Crystal record: Ga7AlP6Sb2 (Pm)

The starting structure is that of GaP (P6_3mc), with 1/4 of the P replaced by Sb and 1/8 of the Ga replaced by Al in one ordered arrangement.

How was it computed?
We optimised the atoms and lattice with plane-wave PBEsol in VASP, keeping the symmetry. We then ran PBE+D3(BJ) (GPAW) on the result. For comparison we relaxed it with the machine-learned potential MACE-MPA-0.

Computing times, on virtual CPUs of a shared server
Method | k-points | One run
PBEsol (VASP) | 3×6×3 | not given
PBE+D3(BJ) (GPAW) | 3×6×3 | 4.5 min on 2 CPUs
MACE-MPA-0 | n/a | under 1 s on 1 CPU
One run is the wall time to compute the 16-atom cell from scratch, at fixed geometry with those k-points, plus any analysis of its bands, orbitals and charges, which differs between methods.

The formation energy's elemental references include orthorhombic P.

Where are the atoms?
The crystal is monoclinic, Pm (No. 6), with a = 9.457 Å, b = 3.951 Å, c = 9.457 Å, β = 92.9°. Its sites are Al 1a (0.172, 0, 0.814); P 1b (0.725, 1/2, 0.899), 1a (0.896, 0, 0.227), 1a (0.983, 0, 0.643), 1b (0.224, 1/2, 0.399), 1a (0.398, 0, 0.727), 1a (0.484, 0, 0.144); Ga 1b (0.847, 1/2, 0.682), 1b (0.901, 1/2, 0.089), 1a (0.079, 0, 0.412), 1b (0.348, 1/2, 0.183), 1b (0.401, 1/2, 0.588), 1a (0.580, 0, 0.914), 1a (0.672, 0, 0.316); Sb 1b (0.647, 1/2, 0.483), 1b (0.148, 1/2, 0.985).

What does the calculation predict?
Property | PBEsol | MACE-MPA-0 | PBE+D3(BJ)
Band gap (eV) | 0.02 | n/a | 0.12
Formation energy (eV/atom) | −0.278 | −0.329 | n/a
Volume per atom (Å³) | 22.06 | 23.03 | n/a
Bulk modulus (GPa) | n/a | 69 | n/a

The PBEsol gap is so narrow that the bands may be crossed or inverted.

What is known of its stability?
At 0 K, MACE-MPA-0 finds no imaginary vibration in a supercell of 64 atoms.